Relaxed structures: Ti4TeS3

Shear strain was applied to Ti4TeS3 between [1-100] and [11-20]. The strain is the decrease of the right angle between them, in hundredths of a radian. Indices refer to the conventional cell of the ordered crystal (P-6m2). Only the atoms relaxed in the strained cells.

Ti4TeS3 (P-6m2), +1.5% shear strain between [1-100] and [11-20], relaxed in r2SCAN (VASP):
{"group": "Pm", "cell": {"a": 3.348, "b": 13.303, "c": 3.37, "beta": 119.35}, "sites": [["S", "1b", 0.6666, 0.5, 0.3356], ["S", "2c", 0.3334, 0.2635, 0.6642], ["Te", "1a", 0.6666, 0, 0.336], ["Ti", "2c", 0, 0.1486, 0], ["Ti", "2c", 0, 0.3821, 0]]}

Ti4TeS3 (P-6m2), +1.5% shear strain between [1-100] and [11-20], relaxed in PBE (GPAW):
{"group": "Pm", "cell": {"a": 3.334, "b": 13.409, "c": 3.356, "beta": 119.35}, "sites": [["S", "1b", 0.6666, 0.5, 0.3357], ["S", "2c", 0.3334, 0.2634, 0.6641], ["Te", "1a", 0.6666, 0, 0.3361], ["Ti", "2c", 0, 0.382, 0], ["Ti", "2c", 0, 0.1487, 0]]}

Ti4TeS3 (P-6m2), +3% shear strain between [1-100] and [11-20], relaxed in r2SCAN (VASP):
{"group": "Pm", "cell": {"a": 3.326, "b": 13.303, "c": 3.37, "beta": 118.71}, "sites": [["S", "1b", 0.6666, 0.5, 0.3378], ["S", "2c", 0.3334, 0.2634, 0.6617], ["Te", "1a", 0.6665, 0, 0.3387], ["Ti", "2c", 0, 0.1486, 0], ["Ti", "2c", 0, 0.3821, 0]]}

Ti4TeS3 (P-6m2), +3% shear strain between [1-100] and [11-20], relaxed in PBE (GPAW):
{"group": "Pm", "cell": {"a": 3.312, "b": 13.409, "c": 3.356, "beta": 118.71}, "sites": [["S", "1b", 0.6666, 0.5, 0.338], ["S", "2c", 0.3334, 0.2634, 0.6615], ["Te", "1a", 0.6665, 0, 0.3389], ["Ti", "2c", 0, 0.382, 0.0001], ["Ti", "2c", 0, 0.1487, 0]]}

Ti4TeS3 (P-6m2), +4.5% shear strain between [1-100] and [11-20], relaxed in r2SCAN (VASP):
{"group": "Pm", "cell": {"a": 3.304, "b": 13.303, "c": 3.37, "beta": 118.05}, "sites": [["S", "1b", 0.6665, 0.5, 0.3401], ["S", "2c", 0.3336, 0.2634, 0.6592], ["Te", "1a", 0.6663, 0, 0.3412], ["Ti", "2c", 0, 0.1485, 0], ["Ti", "2c", 0, 0.382, 0.0001]]}

Ti4TeS3 (P-6m2), +4.5% shear strain between [1-100] and [11-20], relaxed in PBE (GPAW):
{"group": "Pm", "cell": {"a": 3.291, "b": 13.409, "c": 3.357, "beta": 118.05}, "sites": [["S", "1b", 0.6664, 0.5, 0.3403], ["S", "2c", 0.3336, 0.2634, 0.6589], ["Te", "1a", 0.6663, 0, 0.3416], ["Ti", "2c", 0, 0.1487, 0], ["Ti", "2c", 0.0001, 0.3819, 0.0001]]}
